Monoclinic CuV2Se6 from first principles

CuV2Se6 was derived from CuNb2Se6 (C2/m) by replacing Nb by V.

VASP relaxed the cell in r2SCAN+rVV10, with PBE PAW potentials (V_sv, Cu, Se), a 500 eV cutoff, Gaussian smearing of 0.1 eV. A copy was also relaxed with rev-vdW-DF2 (VASP).

Computing times, on virtual CPUs of a shared Intel Xeon server
Method | k-points | One run
r2SCAN+rVV10 (VASP) | 9×9×9 | not given
rev-vdW-DF2 (VASP) | 9×9×9 | not given
PBEsol+DMFT (w2dynamics) | 12×12×12 | 17 min on 16 CPUs
One run is the wall time to compute the 9-atom cell from scratch, at fixed geometry with those k-points, plus any analysis of its bands, orbitals and charges, which differs between methods. DMFT's k-points and times are for primitive cells, which can have fewer atoms, and one run covers its bands and all the iterations of its loop.

The density of states is a broadened average over interpolated bands, and can be 20% or more from the value at the Fermi level itself.

The crystal is monoclinic (C2/m). Its primitive cell in extended XYZ format, in Å:
9
Lattice="0 -3.2492 0 -6.2004 1.6246 -0.3703 -0.979 1.6246 -9.1322" pbc="T T T"
Cu 0 0 0
Se -2.109 -1.625 -7.05
Se -5.071 1.625 -2.452
Se -5.193 0 -8.195
Se -1.986 0 -1.308
Se -5.402 0 -5.218
Se -1.777 0 -4.285
V -0.689 -1.625 -2.669
V -6.491 1.625 -6.833

Property | r2SCAN+rVV10 | rev-vdW-DF2
Formation energy (eV/atom) | −0.525 | −0.466
Volume per atom (Å³) | 20.31 | 20.05
Density of states at E_F (states/eV per atom) | 0.41 | 0.45

It has no band gap in r2SCAN+rVV10, and the states at the Fermi level are mainly V d and Se p. Dynamical mean-field theory (PBEsol+DMFT in w2dynamics; U = 4.9 eV and J = 0.64 eV on V d; a static U of 3 eV on Se p) describes the paramagnet at 600 K. Such results depend on U and J, and some true Mott insulators stay metals. The paramagnet is a Fermi liquid. It has a mass enhancement of 1.2 and no large unscreened d moment.